Relaxed structures: Y3ZnGa2

Films of Y3ZnGa2 with (110) faces were cut to different thicknesses. Each has the bulk's composition, and bare surfaces. The in-plane lattice was held at the bulk's, and all atoms relaxed.

The (110) surface of Y3ZnGa2 (P4/mmm), 5.0 Å film, relaxed in r2SCAN:
12
Lattice="10.8136 0 0 0 5.0133 0 0 0 15.4777" pbc="T T F"
Y 0 2.507 6.195
Y 3.486 2.507 6.436
Y 7.327 2.507 6.436
Ga 1.636 0 6.61
Ga 9.177 0 6.61
Zn 5.407 0 6.853
Zn 5.407 2.507 8.625
Ga 1.636 2.507 8.868
Ga 9.177 2.507 8.868
Y 3.486 0 9.042
Y 7.327 0 9.042
Y 0 0 9.283

The (110) surface of Y3ZnGa2 (P4/mmm), 5.0 Å film, relaxed in PBEsol:
12
Lattice="10.6993 0 0 0 4.9545 0 0 0 15.4777" pbc="T T F"
Y 0 2.477 6.185
Y 3.457 2.477 6.439
Y 7.243 2.477 6.439
Ga 1.605 0 6.661
Ga 9.095 0 6.661
Zn 5.35 0 6.865
Zn 5.35 2.477 8.613
Ga 1.605 2.477 8.816
Ga 9.095 2.477 8.816
Y 3.457 0 9.039
Y 7.243 0 9.039
Y 0 0 9.293

The (110) surface of Y3ZnGa2 (P4/mmm), 7.4 Å film, relaxed in r2SCAN:
18
Lattice="10.8136 0 0 0 5.0133 0 0 0 17.9555" pbc="T T F"
Ga 1.829 0 6.45
Ga 8.985 0 6.45
Y 0 2.507 6.495
Y 3.611 2.507 6.469
Y 7.203 2.507 6.469
Zn 5.407 0 6.557
Y 0 0 8.978
Y 3.643 0 8.978
Y 7.171 0 8.978
Ga 1.865 2.507 8.978
Zn 5.407 2.507 8.978
Ga 8.948 2.507 8.978
Zn 5.407 0 11.398
Ga 1.829 0 11.506
Ga 8.985 0 11.506
Y 0 2.507 11.461
Y 3.611 2.507 11.487
Y 7.203 2.507 11.487

The (110) surface of Y3ZnGa2 (P4/mmm), 7.4 Å film, relaxed in PBEsol:
18
Lattice="10.6993 0 0 0 4.9545 0 0 0 17.9555" pbc="T T F"
Ga 1.802 0 6.491
Ga 8.898 0 6.491
Y 0 2.477 6.549
Y 3.576 2.477 6.516
Y 7.123 2.477 6.516
Zn 5.35 0 6.594
Y 0 0 8.978
Y 3.603 0 8.978
Y 7.097 0 8.978
Ga 1.843 2.477 8.978
Zn 5.35 2.477 8.978
Ga 8.856 2.477 8.978
Zn 5.35 0 11.361
Y 0 2.477 11.406
Y 3.576 2.477 11.44
Y 7.123 2.477 11.44
Ga 1.802 0 11.464
Ga 8.898 0 11.464

The (110) surface of Y3ZnGa2 (P4/mmm), 9.9 Å film, relaxed in r2SCAN:
24
Lattice="10.8136 0 0 0 5.0133 0 0 0 20.4332" pbc="T T F"
Y 0 2.507 6.383
Y 3.592 2.507 6.387
Y 7.222 2.507 6.387
Ga 1.788 0 6.495
Ga 9.025 0 6.495
Zn 5.407 0 6.594
Zn 5.407 2.507 8.809
Ga 1.864 2.507 8.869
Ga 8.95 2.507 8.869
Y 0 0 9.062
Y 3.656 0 9.055
Y 7.157 0 9.055
Y 0 2.507 11.371
Y 3.656 2.507 11.378
Y 7.157 2.507 11.378
Ga 1.864 0 11.564
Zn 5.407 0 11.624
Ga 8.95 0 11.564
Zn 5.407 2.507 13.839
Ga 1.788 2.507 13.938
Ga 9.025 2.507 13.938
Y 0 0 14.05
Y 3.592 0 14.046
Y 7.222 0 14.046

The (110) surface of Y3ZnGa2 (P4/mmm), 9.9 Å film, relaxed in PBEsol:
24
Lattice="10.6993 0 0 0 4.9545 0 0 0 20.4332" pbc="T T F"
Y 0 2.477 6.423
Y 3.559 2.477 6.436
Y 7.141 2.477 6.436
Ga 1.761 0 6.568
Ga 8.938 0 6.568
Zn 5.35 0 6.651
Zn 5.35 2.477 8.822
Ga 1.84 2.477 8.87
Ga 8.859 2.477 8.87
Y 0 0 9.09
Y 3.617 0 9.079
Y 7.082 0 9.079
Y 0 2.477 11.343
Y 3.617 2.477 11.355
Y 7.082 2.477 11.355
Ga 1.84 0 11.563
Zn 5.35 0 11.611
Ga 8.859 0 11.563
Zn 5.35 2.477 13.782
Ga 1.761 2.477 13.865
Ga 8.938 2.477 13.865
Y 0 0 14.01
Y 3.559 0 13.997
Y 7.141 0 13.997
